Relaxed structures: CdHgSTe

The amount of Ga in strained CdHgSTe was varied, by putting it in place of one Cd atom in cells of 32 and 16 atoms. In each cell the atoms and the lattice normal to the strained plane relaxed.

CdHgSTe (Cm), under +1.5% of biaxial strain in the (11-20) plane (on the ordered crystal's own axes), relaxed in PBEsol (VASP):
{"group": "Cm", "cell": {"a": 7.673, "b": 4.295, "c": 7.28, "beta": 90.0}, "sites": [["Cd", "2a", 0.3323, 0, 0.5243], ["Hg", "2a", 0.1666, 0.5, 0.9718], ["S", "2a", 0.1626, 0.5, 0.6208], ["Te", "2a", 0.3385, 0, 0.133]]}

CdHgSTe (Cm), under +1.5% of biaxial strain in the (11-20) plane (on the ordered crystal's own axes), relaxed in LDA (CP2K):
{"group": "Cm", "cell": {"a": 7.673, "b": 4.236, "c": 7.28, "beta": 90.0}, "sites": [["Cd", "2a", 0.332, 0, 0.523], ["Hg", "2a", 0.1665, 0.5, 0.9705], ["S", "2a", 0.1609, 0.5, 0.6227], ["Te", "2a", 0.3406, 0, 0.1338]]}

Ga substituting for Cd in CdHgSTe (Cm), under +1.5% of biaxial strain in the (11-20) plane (on the ordered crystal's own axes), 12.5% Ga, relaxed in PBEsol (VASP):
32
Lattice="-7.2803 7.6725 0 -7.2803 -7.6725 0 7.2803 0 8.5816" pbc="T T T"
Te -6.327 -5.104 0.032
Cd -10.75 2.54 0.057
Hg -7.527 5.155 0.054
S -2.832 -2.488 0.154
Cd -10.66 -1.311 2.145
Te -6.199 -1.251 2.145
Ga -3.485 -1.288 2.145
S -2.841 1.064 2.145
S -9.971 1.219 2.145
Hg -0.268 1.216 2.145
Hg -7.397 1.291 2.145
Te -6.246 6.441 2.145
S -2.832 -2.488 4.137
Cd -3.469 -5.133 4.234
Hg -0.247 -2.518 4.237
Hg -7.446 -2.576 4.308
Cd -3.471 2.535 4.309
Te -6.328 2.637 4.311
Te 0.954 2.568 4.258
S -2.73 5.065 4.306
S -2.771 -6.402 6.411
Cd -3.466 -1.255 6.443
Cd 3.814 -1.255 6.43
Te 0.95 -1.241 6.414
Hg -7.493 1.282 6.434
Hg -0.212 1.282 6.438
Te -6.331 -1.241 6.459
S -2.771 1.27 6.461
S -2.73 -2.608 8.567
Hg -0.165 -2.576 8.564
Cd 3.809 2.535 8.564
Te 0.953 2.637 8.562

Ga substituting for Cd in CdHgSTe (Cm), under +1.5% of biaxial strain in the (11-20) plane (on the ordered crystal's own axes), 12.5% Ga, relaxed in TPSS (VASP):
32
Lattice="-7.2803 7.6725 0 -7.2803 -7.6725 0 7.2803 0 8.9146" pbc="T T T"
Te -6.341 -5.15 0.03
Cd -10.731 2.56 0.066
Hg -7.51 5.157 0.056
S -2.86 -2.444 0.177
Cd -10.643 -1.307 2.229
Te -6.211 -1.298 2.229
Ga -3.482 -1.279 2.229
S -2.868 1.08 2.229
Hg -0.239 1.218 2.229
S -9.997 1.257 2.229
Hg -7.375 1.293 2.229
Te -6.257 6.389 2.229
S -2.86 -2.444 4.281
Cd -3.451 -5.113 4.391
Hg -0.23 -2.515 4.402
Te 0.939 2.523 4.428
Hg -7.425 -2.574 4.475
Cd -3.455 2.536 4.484
Te -6.342 2.59 4.475
S -2.753 5.097 4.467
S -2.793 -6.36 6.652
Te -6.342 -1.293 6.711
Te 0.938 -1.293 6.661
Cd -3.449 -1.241 6.699
Cd 3.831 -1.241 6.673
Hg -7.465 1.28 6.683
S -2.793 1.313 6.72
Hg -0.185 1.28 6.689
S -2.753 -2.576 8.905
Hg -0.145 -2.574 8.897
Cd 3.825 2.536 8.888
Te 0.939 2.59 8.897

Ga substituting for Cd in CdHgSTe (Cm), under +1.5% of biaxial strain in the (11-20) plane (on the ordered crystal's own axes), 12.5% Ga, relaxed in LDA (CP2K):
32
Lattice="-7.2803 7.6725 0 -7.2803 -7.6725 0 7.2803 0 8.4616" pbc="T T T"
Te -6.321 -5.093 0.034
Cd -10.758 2.539 0.054
Hg -7.539 5.154 0.055
S -2.819 -2.498 0.151
Cd -10.667 -1.31 2.115
Ga -3.483 -1.289 2.115
Te -6.186 -1.236 2.115
S -2.828 1.054 2.115
S -9.955 1.209 2.115
Hg -0.281 1.209 2.115
Hg -7.406 1.284 2.115
Te -6.239 6.455 2.115
S -2.819 -2.498 4.08
Cd -3.478 -5.134 4.177
Hg -7.454 -2.58 4.243
Hg -0.259 -2.519 4.176
Cd -3.482 2.535 4.243
Te 0.959 2.58 4.197
S -2.715 5.055 4.247
Te -6.324 2.654 4.251
S -2.759 -6.414 6.325
Cd 3.803 -1.257 6.341
Te 0.952 -1.227 6.325
Hg -7.503 1.28 6.344
Hg -0.223 1.28 6.348
Cd -3.477 -1.257 6.351
Te -6.328 -1.227 6.367
S -2.759 1.258 6.368
S -2.715 -2.617 8.445
Hg -0.174 -2.58 8.45
Cd 3.798 2.535 8.449
Te 0.956 2.654 8.441

Ga substituting for Cd in CdHgSTe (Cm), under +1.5% of biaxial strain in the (11-20) plane (on the ordered crystal's own axes), 25% Ga, relaxed in PBEsol (VASP):
16
Lattice="7.2803 0 -4.2829 7.2803 0 4.2829 0 -7.6725 -4.2829" pbc="T T T"
Hg 6.988 -6.416 -6.424
Cd 3.812 -5.124 -4.264
Te 8.228 -5.072 -4.318
Cd 11.093 -5.124 -4.302
Hg 7.069 -2.547 -4.26
S 11.716 -6.502 -2.141
S 4.57 -6.428 -2.141
Hg 7.156 -6.412 -2.141
Ga 3.86 -1.295 -2.141
Cd 11.117 -1.261 -2.141
Te 8.261 -1.214 -2.141
S 4.487 -2.546 -0.069
Te 8.228 -5.072 0.036
Hg 7.069 -2.547 -0.023
S 11.767 -2.546 0.069
Te 8.342 -1.272 2.141

Ga substituting for Cd in CdHgSTe (Cm), under +1.5% of biaxial strain in the (11-20) plane (on the ordered crystal's own axes), 25% Ga, relaxed in TPSS (VASP):
16
Lattice="7.2803 0 -4.4528 7.2803 0 4.4528 0 -7.6725 -4.4528" pbc="T T T"
Hg 7.008 -6.424 -6.679
Te 8.212 -5.117 -4.491
Cd 11.108 -5.114 -4.478
Cd 3.828 -5.114 -4.427
Hg 7.092 -2.54 -4.431
S 11.685 -6.47 -2.226
S 4.545 -6.391 -2.226
Hg 7.181 -6.398 -2.226
Ga 3.862 -1.289 -2.226
Te 8.256 -1.267 -2.226
Cd 11.148 -1.266 -2.226
S 4.465 -2.51 -0.063
Te 8.212 -5.117 0.038
Hg 7.092 -2.54 -0.022
S 11.746 -2.51 0.063
Te 8.325 -1.312 2.226

Ga substituting for Cd in CdHgSTe (Cm), under +1.5% of biaxial strain in the (11-20) plane (on the ordered crystal's own axes), 25% Ga, relaxed in LDA (CP2K):
16
Lattice="7.2803 0 -4.2182 7.2803 0 4.2182 0 -7.6725 -4.2182" pbc="T T T"
Hg 6.978 -6.399 -6.327
Cd 3.802 -5.128 -4.201
Te 8.233 -5.055 -4.243
Cd 11.082 -5.128 -4.235
Hg 7.057 -2.546 -4.186
S 11.73 -6.521 -2.109
S 4.583 -6.443 -2.109
Hg 7.144 -6.435 -2.109
Ga 3.86 -1.295 -2.109
Cd 11.107 -1.264 -2.109
Te 8.267 -1.184 -2.109
S 4.498 -2.555 -0.077
Te 8.233 -5.055 0.025
Hg 7.057 -2.546 -0.032
S 11.778 -2.555 0.077
Te 8.353 -1.271 2.109
